Relaxed structures: ZrSn2GeO8

In ZrSn2GeO8, every Ge atom was replaced by Ti or Hf. Each began in the structure of ZrSn2GeO8, and the atoms and the lattice relaxed within its symmetry.

ZrSn2HfO8 (I-4), held on the lattice of ZrSn2GeO8, relaxed in PBE (VASP):
{"group": "I-4", "cell": {"a": 5.037, "c": 10.687}, "sites": [["Hf", "2a", 0, 0, 0], ["O", "8g", 0.2107, 0.769, 0.8439], ["O", "8g", 0.214, 0.2676, 0.4073], ["Sn", "2b", 0, 0, 0.5], ["Sn", "2d", 0, 0.5, 0.75], ["Zr", "2c", 0, 0.5, 0.25]]}
